Magnetic moments of ErFeNiSn3 (I4/mmm)

The starting structure is that of ScNi2Si3 (I4/mmm), with Sc replaced by Er, the Ni on one of its sites replaced by Fe, and Si replaced by Sn.

VASP relaxed the atoms and the lattice in PBE, with PBE PAW potentials (Fe_pv, Ni_pv, Sn_d, Er_3), a 520 eV cutoff, Gaussian smearing of 0.1 eV and 6×6×6 k-points along the computed cell's own vectors. The spins are collinear and spin–orbit coupling is left out, so no moment has an orbital part. An atom's moment is the part within a sphere round it, so the atoms' moments needn't add up to the cell's. In a test, such moments on V to Ni lay typically 0.2 to 0.4 μB from measured ordered moments. In a test, a search of spin orders like the one below ended with antiparallel spins for three in four known antiferromagnets, and with parallel ones for seven in eight ferromagnets.

Computing times, on virtual CPUs of a shared server
Method | k-points | Work | Runs | Total CPU time
PBE (VASP) | 6×6×6 | 1 cell of 12 atoms, relaxed | 7 | 16 h
A total includes any relaxation, mostly from another method's geometry, and further runs for band edges, spin states, other properties or references, whose cells and meshes can differ.

A machine-learned potential finds that the relaxed structure, once disturbed, distorts and gains about 15 meV per atom or more. The 4f electrons of Er are frozen in the core, as in Er³⁺, so no computed moment includes theirs. By Hund's rules the free ion has 9 μB, from spin and orbit together, and a crystal's field can lower that. The PBE formation energy is against the pure elements, each relaxed by the same method, and has no fitted corrections. In a test on known compounds, such values lay typically 0.05 eV per atom from measured enthalpies, and over 0.18 in one case of ten. It doesn't show whether the crystal is stable against other compounds.

Net spin moment of the 12-atom cell, without the 4f electrons of Er: PBE gives 3.04 μB
Formation energy: PBE gives −0.221 eV/atom
Volume: PBE gives 21.29 Å³ per atom

In PBE the state given has parallel spins, and no gap or one of under 0.1 eV. Its spins started with sizes of 3 μB on Fe and 1.5 μB on Ni. The crystal was first relaxed from a start with parallel spins, and two other patterns of signs were then tried at that geometry. The first state is the one given. The nearest other had antiparallel spins that cancel, and lay 12 meV per atom of Fe above it. An order that wasn't tried may lie lower. The relaxation kept the symmetry of the atoms and their starting spins. Any distortions of under 0.02 Å were then averaged out.

The crystal is tetragonal, I4/mmm (No. 139), with a = 4.469 Å, c = 25.587 Å. These and the sites are of the conventional cell, and the computed one has 12 atoms.

Element | Site | Position | Spin moment in PBE, without the 4f electrons of Er (μB)
Fe | 4e | 0, 0, 0.3957 | 1.62
Ni | 4d | 0, 1/2, 1/4 | −0.07
Sn | 8g | 0, 1/2, 0.0582 | −0.04
Sn | 4e | 0, 0, 0.2991 | −0.02
Er | 4e | 0, 0, 0.1630 | −0.01